Relaxed structures: Al2O3

The amount of F in Al2O3 was varied, by putting it in place of one O atom (site 2 of 3) in cells of 30, 20 and 10 atoms. In each cell the atoms and the lattice relaxed.

F substituting for O (site 2 of 3) in Al2O3 (C2/m), 5.56% F, spin-polarized, relaxed in PBEsol (VASP):
30
Lattice="-1.396 2.8945 5.4999 -4.6198 1.4475 -5.4948 -6.0143 -4.3397 0.0047" pbc="T T T"
O -5.034 0.012 -4.127
Al -9.163 -1.433 -3.73
O -7.259 -1.431 -3.106
O -9.28 0.025 -2.43
O -3.257 1.418 -2.417
Al -7.407 -2.918 -1.76
Al -7.401 0.023 -1.763
O -5.541 0.111 -1.418
F -5.872 2.894 -1.444
Al -4.73 -1.449 -1.124
Al -10.484 -0.086 -1.084
Al -4.465 1.537 -1.082
O -7.655 -1.453 -0.609
O -1.827 0.011 -0.587
O -7.845 1.439 -0.601
O -4.27 -1.454 0.58
O -10.235 0.035 0.653
O -4.255 1.43 0.665
Al -7.392 -1.457 1.146
Al -1.395 0.011 1.136
Al -7.387 1.449 1.107
O -6.447 -0.001 1.423
O -6.436 -2.9 1.504
Al -4.591 -0.023 1.737
Al -4.577 2.912 1.746
O -8.72 -1.474 2.39
O -2.713 0.016 2.382
O -4.803 1.451 3.124
Al -3.067 1.449 3.743
O -6.945 -0.11 4.091

F substituting for O (site 2 of 3) in Al2O3 (C2/m), 8.33% F, spin-polarized, relaxed in PBEsol (VASP):
20
Lattice="0.0296 5.7686 0.0021 -6.0808 1.4114 -0.0027 -1.4194 -2.8891 5.5127" pbc="T T T"
O -4.288 4.283 0.619
O -4.29 1.461 0.669
Al -1.381 0.006 1.127
Al -1.397 2.884 1.137
O -0.393 4.317 1.387
O -0.428 1.451 1.486
Al -4.587 5.738 1.731
Al -4.627 2.893 1.776
O -2.709 -0.02 2.373
O -2.708 2.867 2.4
O -4.787 1.394 3.09
O -4.682 4.356 3.077
Al -2.788 -1.46 3.74
Al -3.054 1.423 3.734
F -1.256 1.34 4.013
O -6.979 -0.043 4.107
Al -6.034 1.483 4.408
Al -5.872 4.278 4.433
O -3.226 -0.033 4.914
O -3.142 2.88 4.906
